Relaxed structures: Sr2RhZn

One point defect at a time was put into Sr2RhZn: Zn vacancy; Sr vacancy (site 2 of 2). The perfect cell has 28 atoms. Its lattice was held, and the atoms relaxed.

Sr2RhZn (R3m), relaxed in r2SCAN+SOC:
{"group": "R3m", "cell": {"a": 4.334, "c": 24.028}, "sites": [["Rh", "3a", 0, 0, 0.5815], ["Sr", "3a", 0, 0, 0.8305], ["Sr", "3a", 0, 0, 0.9985], ["Zn", "3a", 0, 0, 0.2478]]}

A neutral Zn vacancy in Sr2RhZn (R3m), 28-atom cell, relaxed in r2SCAN:
{"group": "R3", "cell": {"a": 11.467, "c": 24.038}, "sites": [["Rh", "3a", 0, 0, 0.582], ["Rh", "9b", 0.0486, 0.2435, 0.2482], ["Rh", "9b", 0.1394, 0.7107, 0.5812], ["Sr", "3a", 0, 0, 0.8305], ["Sr", "3a", 0, 0, 0.9984], ["Sr", "9b", 0.0473, 0.2381, 0.4978], ["Sr", "9b", 0.0481, 0.2396, 0.6646], ["Sr", "9b", 0.1512, 0.7132, 0.9954], ["Sr", "9b", 0.1513, 0.7125, 0.8338], ["Zn", "9b", 0.0439, 0.236, 0.9142], ["Zn", "9b", 0.1437, 0.7144, 0.248]]}

A neutral Zn vacancy in Sr2RhZn (R3m), 28-atom cell, relaxed in PBEsol:
{"group": "R3", "cell": {"a": 11.407, "c": 23.318}, "sites": [["Rh", "3a", 0, 0, 0.4178], ["Rh", "9b", 0.0445, 0.8062, 0.0855], ["Rh", "9b", 0.1413, 0.427, 0.4184], ["Sr", "3a", 0, 0, 0.0017], ["Sr", "3a", 0, 0, 0.1698], ["Sr", "9b", 0.0455, 0.8183, 0.8337], ["Sr", "9b", 0.0464, 0.8184, 0.6705], ["Sr", "9b", 0.1417, 0.4268, 0.0018], ["Sr", "9b", 0.1425, 0.4285, 0.1691], ["Zn", "9b", 0.0488, 0.8104, 0.4186], ["Zn", "9b", 0.1412, 0.4297, 0.7525]]}

A neutral Zn vacancy in Sr2RhZn (R3m), 28-atom cell, relaxed in r2SCAN+SOC:
{"group": "R3", "cell": {"a": 11.467, "c": 24.028}, "sites": [["Rh", "3a", 0, 0, 0.418], ["Rh", "9b", 0.0442, 0.8061, 0.0855], ["Rh", "9b", 0.1382, 0.4229, 0.4185], ["Sr", "3a", 0, 0, 0.0016], ["Sr", "3a", 0, 0, 0.1695], ["Sr", "9b", 0.0458, 0.8179, 0.8329], ["Sr", "9b", 0.0464, 0.8179, 0.6713], ["Sr", "9b", 0.1418, 0.427, 0.0021], ["Sr", "9b", 0.1424, 0.4286, 0.1688], ["Zn", "9b", 0.0476, 0.8103, 0.4187], ["Zn", "9b", 0.1414, 0.4308, 0.7525]]}

A neutral Sr vacancy (site 2 of 2) in Sr2RhZn (R3m), 28-atom cell, relaxed in r2SCAN:
{"group": "R3", "cell": {"a": 11.467, "c": 24.038}, "sites": [["Rh", "3a", 0, 0, 0.4402], ["Rh", "9b", 0.0396, 0.2371, 0.1035], ["Rh", "9b", 0.1366, 0.7156, 0.4425], ["Sr", "3a", 0, 0, 0.8564], ["Sr", "9b", 0.0519, 0.2405, 0.3552], ["Sr", "9b", 0.0527, 0.2443, 0.5219], ["Sr", "9b", 0.1393, 0.7121, 0.6878], ["Sr", "9b", 0.1452, 0.7178, 0.8547], ["Zn", "3a", 0, 0, 0.1035], ["Zn", "9b", 0.0454, 0.2262, 0.7681], ["Zn", "9b", 0.1476, 0.7207, 0.1066]]}

A neutral Sr vacancy (site 2 of 2) in Sr2RhZn (R3m), 28-atom cell, relaxed in PBEsol:
{"group": "R3", "cell": {"a": 11.407, "c": 23.318}, "sites": [["Rh", "3a", 0, 0, 0.7022], ["Rh", "9b", 0.0488, 0.8019, 0.3668], ["Rh", "9b", 0.1346, 0.4298, 0.7061], ["Sr", "3a", 0, 0, 0.2865], ["Sr", "9b", 0.0437, 0.8055, 0.1221], ["Sr", "9b", 0.052, 0.8127, 0.9545], ["Sr", "9b", 0.1415, 0.4216, 0.2869], ["Sr", "9b", 0.1466, 0.4276, 0.4545], ["Zn", "3a", 0, 0, 0.0394], ["Zn", "9b", 0.0555, 0.8153, 0.7024], ["Zn", "9b", 0.1537, 0.4425, 0.0427]]}

A neutral Sr vacancy (site 2 of 2) in Sr2RhZn (R3m), 28-atom cell, relaxed in r2SCAN+SOC:
{"group": "R3", "cell": {"a": 11.467, "c": 24.028}, "sites": [["Rh", "3a", 0, 0, 0.5598], ["Rh", "9b", 0.049, 0.8033, 0.2242], ["Rh", "9b", 0.1359, 0.4296, 0.5632], ["Sr", "3a", 0, 0, 0.1437], ["Sr", "9b", 0.0454, 0.806, 0.9788], ["Sr", "9b", 0.0511, 0.8118, 0.812], ["Sr", "9b", 0.1417, 0.4225, 0.1448], ["Sr", "9b", 0.1447, 0.4262, 0.3115], ["Zn", "3a", 0, 0, 0.8965], ["Zn", "9b", 0.054, 0.8142, 0.5601], ["Zn", "9b", 0.1525, 0.4405, 0.8986]]}
